Crystal record: KFeSSe (Cc)

The starting structure is that of KFeSe2 (C2/c), with half of the Se replaced by S in one ordered arrangement.

Method
VASP relaxed the cell in PBE, with PBE PAW potentials (S, K_sv, Fe, Se), a 450 eV cutoff, Gaussian smearing of 0.1 eV. That geometry also served for r2SCAN (VASP). A copy was also relaxed with the machine-learned potential MACE-MPA-0.

Computing times, on virtual CPUs of a shared server
Method | k-points | One run
PBE (VASP) | 7×7×8 | 2.7 min on 12 CPUs
r2SCAN (VASP) | 7×7×8 | 7.1 min on 16 CPUs
MACE-MPA-0 | n/a | under 1 s on 1 CPU
One run is the wall time to compute the 8-atom cell from scratch, at fixed geometry with those k-points, plus any analysis of its bands, orbitals and charges, which differs between methods.

The formation energy's elemental references include the S8 molecule. Bulk KFeSSe was computed with parallel spins. At its relaxed geometry under PBE, one antiparallel start ends about 340 meV per magnetic atom lower, so the moment, gap and stability given are not the ground state's. The k-mesh alone can make changes of about 3% in the density of states, so its trend here is hardly resolved.

Structure
The crystal is monoclinic (Cc). Its primitive cell in POSCAR format:
KFeSSe
1.0
3.0145 -6.095 0.0001
-6.7997 0.0026 0.0001
1.1104 1.7873 -5.0648
S K Fe Se
2 2 2 2
Direct
0.7063 0.9083 0.3985
0.9083 0.7063 0.8985
0.3674 0.6454 0.7604
0.6454 0.3674 0.2604
0.9909 0.995 0.7442
0.995 0.9909 0.2442
0.0772 0.3095 0.097
0.3095 0.0772 0.597

Properties
Method | Formation energy (eV/atom) | Spin moment per atom (μB) | Volume per atom (Å³) | Bulk modulus (GPa)
PBE | −0.705 | 0.67 | 26.23 | n/a
MACE-MPA-0 | −0.712 | n/a | 25.24 | 19
r2SCAN | n/a | 0.75 | n/a | n/a

It has no band gap in PBE, and the states at the Fermi level are mainly Fe d.

Stability
At 0 K, MACE-MPA-0 finds no imaginary vibration in a supercell of 64 atoms.